Relaxed structures: Al8P4Sb3As

Biaxial strain was applied to Al8P4Sb3As in the (0001) plane. Positive strain is tensile. The atoms and the rest of the lattice relaxed, so that the only stress is the imposed one.

Al8P4Sb3As (R3m), -1.5% biaxial strain in the (0001) plane, relaxed in PBEsol (VASP):
{"group": "R3m", "cell": {"a": 8.01, "c": 20.17}, "sites": [["Al", "3a", 0, 0, 0.0029], ["Al", "3a", 0, 0, 0.4898], ["Al", "9b", 0.0143, 0.5072, 0.4932], ["Al", "9b", 0.1675, 0.3351, 0.3404], ["As", "3a", 0, 0, 0.8768], ["P", "3a", 0, 0, 0.3734], ["P", "9b", 0.1668, 0.3335, 0.7086], ["Sb", "9b", 0.0004, 0.5002, 0.8768]]}

Al8P4Sb3As (R3m), -3% biaxial strain in the (0001) plane, relaxed in PBEsol (VASP):
{"group": "R3m", "cell": {"a": 7.888, "c": 20.345}, "sites": [["Al", "3a", 0, 0, 0.0021], ["Al", "3a", 0, 0, 0.4889], ["Al", "9b", 0.0143, 0.5072, 0.4926], ["Al", "9b", 0.1677, 0.3354, 0.3399], ["As", "3a", 0, 0, 0.8774], ["P", "3a", 0, 0, 0.3737], ["P", "9b", 0.1671, 0.3341, 0.7092], ["Sb", "9b", 0.0001, 0.5001, 0.8777]]}

Al8P4Sb3As (R3m), -4.5% biaxial strain in the (0001) plane, relaxed in PBEsol (VASP):
{"group": "R3m", "cell": {"a": 7.766, "c": 20.552}, "sites": [["Al", "3a", 0, 0, 0.0122], ["Al", "3a", 0, 0, 0.4989], ["Al", "9b", 0.0025, 0.5013, 0.4938], ["Al", "9b", 0.1739, 0.3477, 0.3417], ["As", "3a", 0, 0, 0.6223], ["P", "3a", 0, 0, 0.1259], ["P", "9b", 0.0017, 0.5009, 0.1236], ["Sb", "9b", 0.1667, 0.3335, 0.9545]]}

Al8P4Sb3As (R3m), -4.5% biaxial strain in the (0001) plane, other dimensions held, relaxed in PBEsol (VASP):
{"group": "R3m", "cell": {"a": 7.766, "c": 20.003}, "sites": [["Al", "3a", 0, 0, 0.0121], ["Al", "3a", 0, 0, 0.4981], ["Al", "9b", 0.0026, 0.5013, 0.4931], ["Al", "9b", 0.1742, 0.3484, 0.341], ["As", "3a", 0, 0, 0.6219], ["P", "3a", 0, 0, 0.1273], ["P", "9b", 0.0016, 0.5008, 0.1243], ["Sb", "9b", 0.1667, 0.3334, 0.9551]]}
